TiRu2P2 (I4/mmm)

TiRu2P2 was derived from ScRu2P2 (I4/mmm) by replacing Sc by Ti.

We optimised the atoms and lattice with plane-wave r2SCAN in our DFT code, keeping the symmetry. For comparison we relaxed it with PBEsol (our DFT code).

Computing times, on virtual CPUs of a shared AMD EPYC server
Method | k-points | One run
r2SCAN (our DFT code) | 9×9×9 | 20 s on 1 CPU
PBEsol (our DFT code) | 9×9×9 | 16 s on 1 CPU
rSCAN (VASP) | 9×9×9 | not given
TM (VASP) | 9×9×9 | not given
HSE06 (our DFT code) | 7×7×7 | 35 s on 2 CPUs
PBEsol+DMFT (w2dynamics) | 12×12×12 | not given
One run is the wall time to compute the 5-atom cell from scratch, at fixed geometry with those k-points, plus any analysis of its bands, orbitals and charges, which differs between methods. DMFT's k-points and times are for primitive cells, which can have fewer atoms, and one run covers its bands and all the iterations of its loop.

A machine-learned potential finds that this structure, once disturbed, distorts and gains at least 15 meV per atom. The formation energy's elemental references include orthorhombic P. The plasma energy is the unscreened one, from the bands' slopes on the Fermi surface, which was sampled on a fine grid of its own, and not on the k-mesh. It is not the plasmon's energy, which is shifted by transitions between bands. Among metals that have been measured, Drude fits to optical data mostly come within 10% of such values for simple and noble metals. They are up to about 40% lower for transition metals and their compounds, and lower still for strongly correlated ones. The mean over directions is a root mean square. The product ρλ of resistivity and mean free path follows from the Fermi surface alone, which was sampled on a fine grid of its own, and not on the k-mesh. It assumes one mean free path λ for all electrons, and gives neither ρ nor λ by itself. The smaller it is, the less resistivity a thin film's or wire's surfaces add. As a guide to real films it is rough: among metals that have been measured, fits to resistivity against thickness match it for some, and are larger for most, at times tenfold. The mean over directions is a harmonic one, and can be far from the value in any one direction: here the values in the basal plane and along c differ by a factor of up to 1.6.

Formation energy (eV/atom): r2SCAN gives −0.734, PBEsol gives −0.736
Volume per atom (Å³): r2SCAN gives 14.10, PBEsol gives 13.93
Drude plasma energy (mean over directions), in eV: r2SCAN gives 4.37, PBEsol gives 4.37
Resistivity times mean free path, ρλ (mean over directions), in 10⁻¹⁶ Ω m²: r2SCAN gives 12.5, PBEsol gives 12.2

It has no band gap in r2SCAN, and the states at the Fermi level are mainly Ti d and Ru d. It has none in HSE06 either. Dynamical mean-field theory (PBEsol+DMFT in w2dynamics; U = 4.7 eV and J = 0.62 eV on Ru d; U = 3.7 eV and J = 0.57 eV on Ti d; a static U of 2 eV on P p) describes the paramagnet at 600 K. Such results depend on U and J, and some true Mott insulators stay metals. The paramagnet is a Fermi liquid. It has a mass enhancement of 1.3 and no large unscreened d moment.

At 0 K, PBEsol finds no imaginary vibration at the zone centre.

{"space_group": "I4/mmm (No. 139)", "abc_angstrom": [3.93, 3.93, 9.127], "angles": [90, 90, 90], "sites": [["P", "4e", 0, 0, 0.3816], ["Ti", "2a", 0, 0, 0], ["Ru", "4d", 0, 0.5, 0.25]]}